RuMnCoSi (F-43m)

RuMnCoSi was derived from RuFeCoSi (F-43m; itself made from Co2FeSi by substitution) by replacing Fe by Mn.

How was it computed?
We optimised the atoms and lattice with plane-wave PBEsol in our DFT code, keeping the symmetry. We then ran r2SCAN (VASP) on the result. For comparison we relaxed it with the machine-learned potential MACE-MPA-0.

Computing times, on virtual CPUs of a shared Intel Xeon (Granite Rapids) server
Method | k-points | One run
PBEsol (our DFT code) | 12×12×12 | 75 s on 1 CPU
r2SCAN (VASP) | 12×12×12 | not given
MACE-MPA-0 | n/a | under 1 s on 1 CPU
One run is the wall time to compute the 4-atom cell from scratch, at fixed geometry with those k-points, plus any analysis of its bands, orbitals and charges, which differs between methods.

The density of states is a broadened average over interpolated bands, and can be 20% or more from the value at the Fermi level itself. The formation energy's elemental references include antiferromagnetic fcc Mn. Bulk RuMnCoSi was computed with parallel spins. At its relaxed geometry under PBEsol, one antiparallel start ends about 55 meV per magnetic atom higher, and no other order was tried.

Where are the atoms?
The crystal is cubic, F-43m (No. 216), with a = 5.723 Å. Its sites are Si 4b (0, 0, 1/2); Mn 4a (0, 0, 0); Co 4c (1/4, 1/4, 1/4); Ru 4d (1/4, 1/4, 3/4).

What does the calculation predict?
Property | PBEsol | MACE-MPA-0 | r2SCAN
Formation energy (eV/atom) | −0.414 | −0.422 | n/a
Spin moment per atom (μB) | 1.00 | n/a | 1.01
Volume per atom (Å³) | 11.72 | 12.20 | n/a
Bulk modulus (GPa) | 256 | 211 | n/a
Density of states at E_F (states/eV per atom) | 0.53 | n/a | 0.44
Shear modulus (GPa) | 109 | 103 | n/a
Debye temperature from elasticity (K) | 522 | 510 | n/a

It has no band gap in PBEsol, and the states at the Fermi level are mainly Mn d, Ru d and Co d.

What has been measured?
The measured saturation moment per atom is 0.98 μB at 3 K (Venkateswara et al., 2019; on samples of about this composition whose sites are disordered; it includes the orbital moment), while PBEsol gives 1.00 μB.

What is known of its stability?
At 0 K, PBEsol finds no imaginary vibration at the zone centre.